Relaxed structures: B3P2Sb

In B3P2Sb, one P atom in 16 (site 4 of 4) was replaced by Si, S or Te. All runs used one cell of 48 atoms, in which the atoms and the lattice relaxed.

B3P2Sb (P3m1), relaxed in r2SCAN+rVV10:
{"group": "P3m1", "cell": {"a": 3.381, "c": 16.586}, "sites": [["B", "1a", 0, 0, 0.5105], ["B", "1a", 0, 0, 0.978], ["B", "1b", "1/3", "2/3", 0.3567], ["B", "1b", "1/3", "2/3", 0.8228], ["B", "1c", "2/3", "1/3", 0.1689], ["B", "1c", "2/3", "1/3", 0.6666], ["P", "1a", 0, 0, 0.6287], ["P", "1b", "1/3", "2/3", 0.4724], ["P", "1b", "1/3", "2/3", 0.9413], ["P", "1c", "2/3", "1/3", 0.785], ["Sb", "1a", 0, 0, 0.116], ["Sb", "1c", "2/3", "1/3", 0.3031]]}

Si substituting for P (site 4 of 4) in B3P2Sb (P3m1), 1 in 16, relaxed in r2SCAN:
{"group": "P3m1", "cell": {"a": 6.762, "c": 16.686}, "sites": [["B", "1a", 0, 0, 0.1798], ["B", "1a", 0, 0, 0.6421], ["B", "1b", "1/3", "2/3", 0.0237], ["B", "1b", "1/3", "2/3", 0.4887], ["B", "1c", "2/3", "1/3", 0.3329], ["B", "1c", "2/3", "1/3", 0.8282], ["B", "3d", 0.0001, 0.5, 0.1772], ["B", "3d", 0.0006, 0.5003, 0.6419], ["B", "3d", 0.1663, 0.3325, 0.8308], ["B", "3d", 0.1676, 0.3352, 0.3332], ["B", "3d", 0.3334, 0.1667, 0.4885], ["B", "3d", 0.3375, 0.1687, 0.0233], ["P", "1a", 0, 0, 0.5267], ["P", "1b", "1/3", "2/3", 0.3714], ["P", "1c", "2/3", "1/3", 0.2147], ["P", "3d", 0.0004, 0.5002, 0.5267], ["P", "3d", 0.166, 0.3319, 0.2153], ["P", "3d", 0.3333, 0.1667, 0.3706], ["P", "3d", 0.5018, 0.0037, 0.0585], ["Sb", "1b", "1/3", "2/3", 0.886], ["Sb", "1c", "2/3", "1/3", 0.6966], ["Sb", "3d", 0.1666, 0.3333, 0.6978], ["Sb", "3d", 0.3358, 0.1679, 0.8864], ["Si", "1a", 0, 0, 0.0587]]}

Si substituting for P (site 4 of 4) in B3P2Sb (P3m1), 1 in 16, relaxed in PBEsol:
{"group": "P3m1", "cell": {"a": 6.728, "c": 16.622}, "sites": [["B", "1a", 0, 0, 0.1803], ["B", "1a", 0, 0, 0.6417], ["B", "1b", "1/3", "2/3", 0.0242], ["B", "1b", "1/3", "2/3", 0.4886], ["B", "1c", "2/3", "1/3", 0.3329], ["B", "1c", "2/3", "1/3", 0.8281], ["B", "3d", 0.0001, 0.5001, 0.1774], ["B", "3d", 0.0007, 0.5004, 0.6414], ["B", "3d", 0.1662, 0.3325, 0.8309], ["B", "3d", 0.1676, 0.3352, 0.3332], ["B", "3d", 0.3335, 0.1667, 0.4883], ["B", "3d", 0.3383, 0.1692, 0.0235], ["P", "1a", 0, 0, 0.5261], ["P", "1b", "1/3", "2/3", 0.3711], ["P", "1c", "2/3", "1/3", 0.2146], ["P", "3d", 0.0004, 0.5002, 0.5261], ["P", "3d", 0.166, 0.3319, 0.2152], ["P", "3d", 0.3333, 0.1666, 0.3703], ["P", "3d", 0.5018, 0.0036, 0.0587], ["Sb", "1b", "1/3", "2/3", 0.8867], ["Sb", "1c", "2/3", "1/3", 0.6966], ["Sb", "3d", 0.1666, 0.3333, 0.698], ["Sb", "3d", 0.336, 0.168, 0.8871], ["Si", "1a", 0, 0, 0.0588]]}

Si substituting for P (site 4 of 4) in B3P2Sb (P3m1), 1 in 16, relaxed in r2SCAN+rVV10:
{"group": "P3m1", "cell": {"a": 6.749, "c": 16.66}, "sites": [["B", "1a", 0, 0, 0.1798], ["B", "1a", 0, 0, 0.6421], ["B", "1b", "1/3", "2/3", 0.0237], ["B", "1b", "1/3", "2/3", 0.4888], ["B", "1c", "2/3", "1/3", 0.3329], ["B", "1c", "2/3", "1/3", 0.8282], ["B", "3d", 0.0001, 0.5, 0.1772], ["B", "3d", 0.0006, 0.5003, 0.6419], ["B", "3d", 0.1663, 0.3325, 0.8308], ["B", "3d", 0.1676, 0.3352, 0.3332], ["B", "3d", 0.3335, 0.1667, 0.4885], ["B", "3d", 0.3376, 0.1688, 0.0232], ["P", "1a", 0, 0, 0.5267], ["P", "1b", "1/3", "2/3", 0.3713], ["P", "1c", "2/3", "1/3", 0.2147], ["P", "3d", 0.0004, 0.5002, 0.5267], ["P", "3d", 0.166, 0.3319, 0.2152], ["P", "3d", 0.3333, 0.1666, 0.3706], ["P", "3d", 0.5018, 0.0036, 0.0584], ["Sb", "1b", "1/3", "2/3", 0.8861], ["Sb", "1c", "2/3", "1/3", 0.6967], ["Sb", "3d", 0.1666, 0.3333, 0.6979], ["Sb", "3d", 0.3359, 0.1679, 0.8865], ["Si", "1a", 0, 0, 0.0587]]}

Si substituting for P (site 4 of 4) in B3P2Sb (P3m1), 1 in 16, relaxed in HSE06:
{"group": "P3m1", "cell": {"a": 6.735, "c": 16.641}, "sites": [["B", "1a", 0, 0, 0.1799], ["B", "1a", 0, 0, 0.6422], ["B", "1b", "1/3", "2/3", 0.0236], ["B", "1b", "1/3", "2/3", 0.4888], ["B", "1c", "2/3", "1/3", 0.3329], ["B", "1c", "2/3", "1/3", 0.8281], ["B", "3d", 0.0001, 0.5001, 0.1772], ["B", "3d", 0.0007, 0.5003, 0.642], ["B", "3d", 0.1663, 0.3325, 0.8308], ["B", "3d", 0.1676, 0.3352, 0.3332], ["B", "3d", 0.3334, 0.1667, 0.4886], ["B", "3d", 0.3381, 0.169, 0.023], ["P", "1a", 0, 0, 0.5266], ["P", "1b", "1/3", "2/3", 0.3713], ["P", "1c", "2/3", "1/3", 0.2146], ["P", "3d", 0.0004, 0.5002, 0.5266], ["P", "3d", 0.166, 0.332, 0.2152], ["P", "3d", 0.3333, 0.1666, 0.3705], ["P", "3d", 0.5018, 0.0036, 0.0584], ["Sb", "1b", "1/3", "2/3", 0.8862], ["Sb", "1c", "2/3", "1/3", 0.6967], ["Sb", "3d", 0.1666, 0.3333, 0.698], ["Sb", "3d", 0.3359, 0.168, 0.8866], ["Si", "1a", 0, 0, 0.0587]]}

S substituting for P (site 4 of 4) in B3P2Sb (P3m1), 1 in 16, relaxed in r2SCAN:
{"group": "P3m1", "cell": {"a": 6.791, "c": 16.567}, "sites": [["B", "1a", 0, 0, 0.1779], ["B", "1a", 0, 0, 0.6436], ["B", "1b", "1/3", "2/3", 0.0231], ["B", "1b", "1/3", "2/3", 0.4888], ["B", "1c", "2/3", "1/3", 0.3333], ["B", "1c", "2/3", "1/3", 0.8308], ["B", "3d", 0.0005, 0.5003, 0.6433], ["B", "3d", 0.1661, 0.3322, 0.3328], ["B", "3d", 0.1668, 0.3336, 0.832], ["B", "3d", 0.3332, 0.1666, 0.4892], ["B", "3d", 0.3522, 0.1761, 0.0219], ["B", "3d", 0.5002, 0.0004, 0.1777], ["P", "1a", 0, 0, 0.5275], ["P", "1b", "1/3", "2/3", 0.3701], ["P", "1c", "2/3", "1/3", 0.215], ["P", "3d", 0.0003, 0.5002, 0.5271], ["P", "3d", 0.1668, 0.3335, 0.2141], ["P", "3d", 0.3333, 0.1667, 0.3707], ["P", "3d", 0.5003, 0.0006, 0.0597], ["S", "1a", 0, 0, 0.0589], ["Sb", "1b", "1/3", "2/3", 0.8849], ["Sb", "1c", "2/3", "1/3", 0.6961], ["Sb", "3d", "1/6", 0.3333, 0.697], ["Sb", "3d", 0.3342, 0.1671, 0.8842]]}

S substituting for P (site 4 of 4) in B3P2Sb (P3m1), 1 in 16, relaxed in PBEsol:
{"group": "P3m1", "cell": {"a": 6.754, "c": 16.494}, "sites": [["B", "1a", 0, 0, 0.178], ["B", "1a", 0, 0, 0.643], ["B", "1b", "1/3", "2/3", 0.024], ["B", "1b", "1/3", "2/3", 0.4885], ["B", "1c", "2/3", "1/3", 0.3332], ["B", "1c", "2/3", "1/3", 0.8314], ["B", "3d", 0.0004, 0.5002, 0.6427], ["B", "3d", 0.166, 0.3321, 0.3327], ["B", "3d", 0.1668, 0.3337, 0.8318], ["B", "3d", 0.3332, 0.1666, 0.4888], ["B", "3d", 0.3477, 0.1738, 0.0229], ["B", "3d", 0.5001, 0.0002, 0.1782], ["P", "1a", 0, 0, 0.5266], ["P", "1b", "1/3", "2/3", 0.3695], ["P", "1c", "2/3", "1/3", 0.2148], ["P", "3d", 0.0002, 0.5001, 0.5263], ["P", "3d", 0.0005, 0.5002, 0.0601], ["P", "3d", 0.1668, 0.3335, 0.2138], ["P", "3d", 0.3334, 0.1667, 0.3701], ["S", "1a", 0, 0, 0.0591], ["Sb", "1b", "1/3", "2/3", 0.8858], ["Sb", "1c", "2/3", "1/3", 0.6966], ["Sb", "3d", 0.1667, 0.3334, 0.6971], ["Sb", "3d", 0.3335, 0.1668, 0.8852]]}

S substituting for P (site 4 of 4) in B3P2Sb (P3m1), 1 in 16, relaxed in r2SCAN+rVV10:
{"group": "P3m1", "cell": {"a": 6.777, "c": 16.537}, "sites": [["B", "1a", 0, 0, 0.1779], ["B", "1a", 0, 0, 0.6436], ["B", "1b", "1/3", "2/3", 0.0231], ["B", "1b", "1/3", "2/3", 0.4888], ["B", "1c", "2/3", "1/3", 0.3333], ["B", "1c", "2/3", "1/3", 0.8309], ["B", "3d", 0.0005, 0.5002, 0.6434], ["B", "3d", 0.1661, 0.3322, 0.3328], ["B", "3d", 0.1668, 0.3336, 0.8319], ["B", "3d", 0.3332, 0.1666, 0.4893], ["B", "3d", 0.3513, 0.1756, 0.022], ["B", "3d", 0.5002, 0.0003, 0.1778], ["P", "1a", 0, 0, 0.5274], ["P", "1b", "1/3", "2/3", 0.3701], ["P", "1c", "2/3", "1/3", 0.2149], ["P", "3d", 0.0003, 0.5002, 0.5271], ["P", "3d", 0.1668, 0.3336, 0.214], ["P", "3d", 0.3334, 0.1667, 0.3707], ["P", "3d", 0.5002, 0.0004, 0.0597], ["S", "1a", 0, 0, 0.0588], ["Sb", "1b", "1/3", "2/3", 0.8849], ["Sb", "1c", "2/3", "1/3", 0.6962], ["Sb", "3d", 0.1667, 0.3333, 0.6971], ["Sb", "3d", 0.334, 0.167, 0.8843]]}

Te substituting for P (site 4 of 4) in B3P2Sb (P3m1), 1 in 16, relaxed in r2SCAN:
{"group": "P3m1", "cell": {"a": 6.83, "c": 16.644}, "sites": [["B", "1a", 0, 0, 0.1893], ["B", "1a", 0, 0, 0.6437], ["B", "1b", "1/3", "2/3", 0.0225], ["B", "1b", "1/3", "2/3", 0.4898], ["B", "1c", "2/3", "1/3", 0.3339], ["B", "1c", "2/3", "1/3", 0.8261], ["B", "3d", 0.0014, 0.5007, 0.6431], ["B", "3d", 0.1671, 0.3343, 0.8317], ["B", "3d", 0.1678, 0.3355, 0.3349], ["B", "3d", 0.3333, 0.1667, 0.4897], ["B", "3d", 0.368, 0.184, 0.0182], ["B", "3d", 0.5011, 0.0022, 0.1782], ["P", "1a", 0, 0, 0.5276], ["P", "1b", "1/3", "2/3", 0.3725], ["P", "1c", "2/3", "1/3", 0.2156], ["P", "3d", 0.001, 0.5005, 0.5273], ["P", "3d", 0.1679, 0.3359, 0.217], ["P", "3d", 0.334, 0.167, 0.3714], ["P", "3d", 0.501, 0.002, 0.0591], ["Sb", "1b", "1/3", "2/3", 0.8845], ["Sb", "1c", "2/3", "1/3", 0.6934], ["Sb", "3d", 0.1667, 0.3334, 0.6965], ["Sb", "3d", 0.3385, 0.1692, 0.881], ["Te", "1a", 0, 0, 0.0564]]}

Te substituting for P (site 4 of 4) in B3P2Sb (P3m1), 1 in 16, relaxed in PBEsol:
{"group": "P3m1", "cell": {"a": 6.797, "c": 16.57}, "sites": [["B", "1a", 0, 0, 0.1898], ["B", "1a", 0, 0, 0.6432], ["B", "1b", "1/3", "2/3", 0.0231], ["B", "1b", "1/3", "2/3", 0.4896], ["B", "1c", "2/3", "1/3", 0.334], ["B", "1c", "2/3", "1/3", 0.8259], ["B", "3d", 0.0016, 0.5008, 0.6426], ["B", "3d", 0.1672, 0.3343, 0.8316], ["B", "3d", 0.1677, 0.3354, 0.335], ["B", "3d", 0.3333, 0.1667, 0.4895], ["B", "3d", 0.3679, 0.184, 0.0186], ["B", "3d", 0.5009, 0.0018, 0.1786], ["P", "1a", 0, 0, 0.527], ["P", "1b", "1/3", "2/3", 0.3721], ["P", "1c", "2/3", "1/3", 0.2154], ["P", "3d", 0.001, 0.5005, 0.5266], ["P", "3d", 0.1681, 0.3362, 0.217], ["P", "3d", 0.334, 0.167, 0.371], ["P", "3d", 0.5006, 0.0011, 0.0595], ["Sb", "1b", "1/3", "2/3", 0.8852], ["Sb", "1c", "2/3", "1/3", 0.6932], ["Sb", "3d", 0.1667, 0.3334, 0.6966], ["Sb", "3d", 0.3385, 0.1692, 0.8816], ["Te", "1a", 0, 0, 0.0568]]}

Te substituting for P (site 4 of 4) in B3P2Sb (P3m1), 1 in 16, relaxed in r2SCAN+rVV10:
{"group": "P3m1", "cell": {"a": 6.817, "c": 16.614}, "sites": [["B", "1a", 0, 0, 0.1893], ["B", "1a", 0, 0, 0.6438], ["B", "1b", "1/3", "2/3", 0.0225], ["B", "1b", "1/3", "2/3", 0.4898], ["B", "1c", "2/3", "1/3", 0.3339], ["B", "1c", "2/3", "1/3", 0.826], ["B", "3d", 0.0015, 0.5007, 0.6431], ["B", "3d", 0.1671, 0.3343, 0.8317], ["B", "3d", 0.1678, 0.3355, 0.335], ["B", "3d", 0.3333, 0.1667, 0.4897], ["B", "3d", 0.3679, 0.1839, 0.0182], ["B", "3d", 0.501, 0.0021, 0.1782], ["P", "1a", 0, 0, 0.5276], ["P", "1b", "1/3", "2/3", 0.3724], ["P", "1c", "2/3", "1/3", 0.2155], ["P", "3d", 0.001, 0.5005, 0.5273], ["P", "3d", 0.168, 0.336, 0.217], ["P", "3d", 0.334, 0.167, 0.3714], ["P", "3d", 0.5009, 0.0018, 0.0591], ["Sb", "1b", "1/3", "2/3", 0.8846], ["Sb", "1c", "2/3", "1/3", 0.6934], ["Sb", "3d", 0.1667, 0.3334, 0.6966], ["Sb", "3d", 0.3385, 0.1692, 0.8811], ["Te", "1a", 0, 0, 0.0563]]}
